Relaxed structures: Ir7Ga

In Ir7Ga, one Ga atom in 4 was replaced by Al, Zn or Hg. All runs used one cell of 32 atoms, in which the atoms and the lattice relaxed.

Al substituting for Ga in Ir7Ga (Fm-3m), 1 in 4, relaxed in r2SCAN (our DFT code):
{"group": "Pm-3m", "cell": {"a": 7.679}, "sites": [["Al", "1b", 0.5, 0.5, 0.5], ["Ga", "3d", 0, 0, 0.5], ["Ir", "1a", 0, 0, 0], ["Ir", "3c", 0, 0.5, 0.5], ["Ir", "12i", 0, 0.2501, 0.2501], ["Ir", "12j", 0.2507, 0.2507, 0.5]]}

Al substituting for Ga in Ir7Ga (Fm-3m), 1 in 4, relaxed in PBEsol (VASP):
{"group": "Pm-3m", "cell": {"a": 7.659}, "sites": [["Al", "1b", 0.5, 0.5, 0.5], ["Ga", "3d", 0, 0, 0.5], ["Ir", "1a", 0, 0, 0], ["Ir", "3c", 0, 0.5, 0.5], ["Ir", "12i", 0, 0.2501, 0.2501], ["Ir", "12j", 0.2507, 0.2507, 0.5]]}

Al substituting for Ga in Ir7Ga (Fm-3m), 1 in 4, relaxed in LDA (our DFT code):
{"group": "Pm-3m", "cell": {"a": 7.611}, "sites": [["Al", "1b", 0.5, 0.5, 0.5], ["Ga", "3d", 0, 0, 0.5], ["Ir", "1a", 0, 0, 0], ["Ir", "3c", 0, 0.5, 0.5], ["Ir", "12i", 0, 0.25, 0.25], ["Ir", "12j", 0.2507, 0.2507, 0.5]]}

Al substituting for Ga in Ir7Ga (Fm-3m), 1 in 4, relaxed in r2SCAN+SOC (our DFT code):
{"group": "Pm-3m", "cell": {"a": 7.682}, "sites": [["Al", "1b", 0.5, 0.5, 0.5], ["Ga", "3d", 0, 0, 0.5], ["Ir", "1a", 0, 0, 0], ["Ir", "3c", 0, 0.5, 0.5], ["Ir", "12i", 0, 0.25, 0.25], ["Ir", "12j", 0.2508, 0.2508, 0.5]]}

Al substituting for Ga in Ir7Ga (Fm-3m), 1 in 4, relaxed in HSE06 (our DFT code):
{"group": "Pm-3m", "cell": {"a": 7.645}, "sites": [["Al", "1b", 0.5, 0.5, 0.5], ["Ga", "3d", 0, 0, 0.5], ["Ir", "1a", 0, 0, 0], ["Ir", "3c", 0, 0.5, 0.5], ["Ir", "12i", 0, 0.25, 0.25], ["Ir", "12j", 0.2508, 0.2508, 0.5]]}

Zn substituting for Ga in Ir7Ga (Fm-3m), 1 in 4, relaxed in r2SCAN (our DFT code):
{"group": "Pm-3m", "cell": {"a": 7.68}, "sites": [["Ga", "3d", 0, 0, 0.5], ["Ir", "1a", 0, 0, 0], ["Ir", "3c", 0, 0.5, 0.5], ["Ir", "12i", 0, 0.25, 0.25], ["Ir", "12j", 0.2497, 0.2497, 0.5], ["Zn", "1b", 0.5, 0.5, 0.5]]}

Zn substituting for Ga in Ir7Ga (Fm-3m), 1 in 4, relaxed in PBEsol (VASP):
{"group": "Pm-3m", "cell": {"a": 7.659}, "sites": [["Ga", "3d", 0, 0, 0.5], ["Ir", "1a", 0, 0, 0], ["Ir", "3c", 0, 0.5, 0.5], ["Ir", "12i", 0, 0.25, 0.25], ["Ir", "12j", 0.2498, 0.2498, 0.5], ["Zn", "1b", 0.5, 0.5, 0.5]]}

Zn substituting for Ga in Ir7Ga (Fm-3m), 1 in 4, relaxed in LDA (our DFT code):
{"group": "Pm-3m", "cell": {"a": 7.611}, "sites": [["Ga", "3d", 0, 0, 0.5], ["Ir", "1a", 0, 0, 0], ["Ir", "3c", 0, 0.5, 0.5], ["Ir", "12i", 0, 0.25, 0.25], ["Ir", "12j", 0.2499, 0.2499, 0.5], ["Zn", "1b", 0.5, 0.5, 0.5]]}

Zn substituting for Ga in Ir7Ga (Fm-3m), 1 in 4, relaxed in r2SCAN+SOC (our DFT code):
{"group": "Pm-3m", "cell": {"a": 7.682}, "sites": [["Ga", "3d", 0, 0, 0.5], ["Ir", "1a", 0, 0, 0], ["Ir", "3c", 0, 0.5, 0.5], ["Ir", "12i", 0, 0.25, 0.25], ["Ir", "12j", 0.2497, 0.2497, 0.5], ["Zn", "1b", 0.5, 0.5, 0.5]]}

Zn substituting for Ga in Ir7Ga (Fm-3m), 1 in 4, relaxed in HSE06 (our DFT code):
{"group": "Pm-3m", "cell": {"a": 7.647}, "sites": [["Ga", "3d", 0, 0, 0.5], ["Ir", "1a", 0, 0, 0], ["Ir", "3c", 0, 0.5, 0.5], ["Ir", "12i", 0, 0.25, 0.25], ["Ir", "12j", 0.2495, 0.2495, 0.5], ["Zn", "1b", 0.5, 0.5, 0.5]]}

Hg substituting for Ga in Ir7Ga (Fm-3m), 1 in 4, relaxed in r2SCAN (our DFT code):
{"group": "Pm-3m", "cell": {"a": 7.711}, "sites": [["Ga", "3d", 0, 0, 0.5], ["Hg", "1b", 0.5, 0.5, 0.5], ["Ir", "1a", 0, 0, 0], ["Ir", "3c", 0, 0.5, 0.5], ["Ir", "12i", 0, 0.2497, 0.2497], ["Ir", "12j", 0.2444, 0.2444, 0.5]]}

Hg substituting for Ga in Ir7Ga (Fm-3m), 1 in 4, relaxed in PBEsol (VASP):
{"group": "Pm-3m", "cell": {"a": 7.69}, "sites": [["Ga", "3d", 0, 0, 0.5], ["Hg", "1b", 0.5, 0.5, 0.5], ["Ir", "1a", 0, 0, 0], ["Ir", "3c", 0, 0.5, 0.5], ["Ir", "12i", 0, 0.2497, 0.2497], ["Ir", "12j", 0.2445, 0.2445, 0.5]]}

Hg substituting for Ga in Ir7Ga (Fm-3m), 1 in 4, relaxed in LDA (our DFT code):
{"group": "Pm-3m", "cell": {"a": 7.64}, "sites": [["Ga", "3d", 0, 0, 0.5], ["Hg", "1b", 0.5, 0.5, 0.5], ["Ir", "1a", 0, 0, 0], ["Ir", "3c", 0, 0.5, 0.5], ["Ir", "12i", 0, 0.2497, 0.2497], ["Ir", "12j", 0.2446, 0.2446, 0.5]]}

Hg substituting for Ga in Ir7Ga (Fm-3m), 1 in 4, relaxed in r2SCAN+SOC (our DFT code):
{"group": "Pm-3m", "cell": {"a": 7.714}, "sites": [["Ga", "3d", 0, 0, 0.5], ["Hg", "1b", 0.5, 0.5, 0.5], ["Ir", "1a", 0, 0, 0], ["Ir", "3c", 0, 0.5, 0.5], ["Ir", "12i", 0, 0.2498, 0.2498], ["Ir", "12j", 0.2443, 0.2443, 0.5]]}

Hg substituting for Ga in Ir7Ga (Fm-3m), 1 in 4, relaxed in HSE06 (our DFT code):
{"group": "Pm-3m", "cell": {"a": 7.676}, "sites": [["Ga", "3d", 0, 0, 0.5], ["Hg", "1b", 0.5, 0.5, 0.5], ["Ir", "1a", 0, 0, 0], ["Ir", "3c", 0, 0.5, 0.5], ["Ir", "12i", 0, 0.2498, 0.2498], ["Ir", "12j", 0.2446, 0.2446, 0.5]]}
